Relaxed structures: CaPb2WO6

In CaPb2WO6, every W atom was replaced by Mo or Te. Each began in the structure of CaPb2WO6, and the atoms and the lattice relaxed within its symmetry.

CaPb2WO6 (C2/m), relaxed in MS-PBEl (VASP):
{"group": "C2/m", "cell": {"a": 9.992, "b": 5.856, "c": 6.056, "beta": 124.02}, "sites": [["Ca", "2a", 0, 0, 0], ["O", "4i", 0.2176, 0.5, 0.8035], ["O", "8j", 0.0586, 0.2643, 0.3371], ["Pb", "4i", 0.2437, 0, 0.7095], ["W", "2d", 0, 0.5, 0.5]]}

CaPb2MoO6 (C2/m), unstable to distortion according to a learned potential, relaxed in MS-PBEl (VASP):
{"group": "C2/m", "cell": {"a": 9.936, "b": 5.842, "c": 6.075, "beta": 123.84}, "sites": [["Ca", "2a", 0, 0, 0], ["Mo", "2d", 0, 0.5, 0.5], ["O", "4i", 0.2152, 0.5, 0.7997], ["O", "8j", 0.0605, 0.2633, 0.3388], ["Pb", "4i", 0.2429, 0, 0.7039]]}

CaPb2TeO6 (C2/m), unstable to distortion according to a learned potential, relaxed in PBEsol (our DFT code):
{"group": "C2/m", "cell": {"a": 9.956, "b": 5.792, "c": 5.956, "beta": 124.44}, "sites": [["Ca", "2a", 0, 0, 0], ["O", "4i", 0.2254, 0.5, 0.8025], ["O", "8j", 0.0505, 0.2633, 0.3259], ["Pb", "4i", 0.2441, 0, 0.723], ["Te", "2d", 0, 0.5, 0.5]]}

CaPb2TeO6 (C2/m), unstable to distortion according to a learned potential, relaxed in r2SCAN (our DFT code):
{"group": "C2/m", "cell": {"a": 9.982, "b": 5.805, "c": 5.983, "beta": 124.49}, "sites": [["Ca", "2a", 0, 0, 0], ["O", "4i", 0.2241, 0.5, 0.7984], ["O", "8j", 0.0497, 0.2645, 0.3271], ["Pb", "4i", 0.2437, 0, 0.7215], ["Te", "2d", 0, 0.5, 0.5]]}

CaPb2TeO6 (C2/m), unstable to distortion according to a learned potential, relaxed in MS-PBEl (VASP):
{"group": "C2/m", "cell": {"a": 10.057, "b": 5.872, "c": 6.05, "beta": 124.05}, "sites": [["Ca", "2a", 0, 0, 0], ["O", "4i", 0.2218, 0.5, 0.8003], ["O", "8j", 0.0535, 0.2651, 0.3308], ["Pb", "4i", 0.243, 0, 0.7162], ["Te", "2d", 0, 0.5, 0.5]]}
